Relaxed structures: In2GaAlN4

In In2GaAlN4, every Ga atom was replaced by B or Y. Each began in the structure of In2GaAlN4, and the atoms and the lattice relaxed within its symmetry.

In2BAlN4 (Pm), unstable to distortion according to a learned potential, relaxed in PBEsol (Quantum ESPRESSO):
{"group": "Pm", "cell": {"a": 5.283, "b": 3.226, "c": 5.466, "beta": 90.95}, "sites": [["Al", "1a", 0.5086, 0, 0.6692], ["B", "1b", 0.5183, 0.5, 0.1437], ["In", "1a", 0.0017, 0, 0.3231], ["In", "1b", 0.0123, 0.5, 0.8486], ["N", "1a", 0.4084, 0, 0.3088], ["N", "1a", 0.8559, 0, 0.6693], ["N", "1b", 0.4162, 0.5, 0.8666], ["N", "1b", 0.7985, 0.5, 0.1707]]}

In2YAlN4 (Pm), relaxed in PBE (VASP):
{"group": "Pm", "cell": {"a": 5.519, "b": 3.507, "c": 6.211, "beta": 90.59}, "sites": [["Al", "1a", 0.4952, 0, 0.3386], ["In", "1a", 0.9992, 0, 0.6515], ["In", "1b", 0.9991, 0.5, 0.1783], ["N", "1a", 0.3945, 0, 0.6301], ["N", "1a", 0.842, 0, 0.3299], ["N", "1b", 0.3982, 0.5, 0.2014], ["N", "1b", 0.9013, 0.5, 0.8365], ["Y", "1b", 0.4905, 0.5, 0.8338]]}
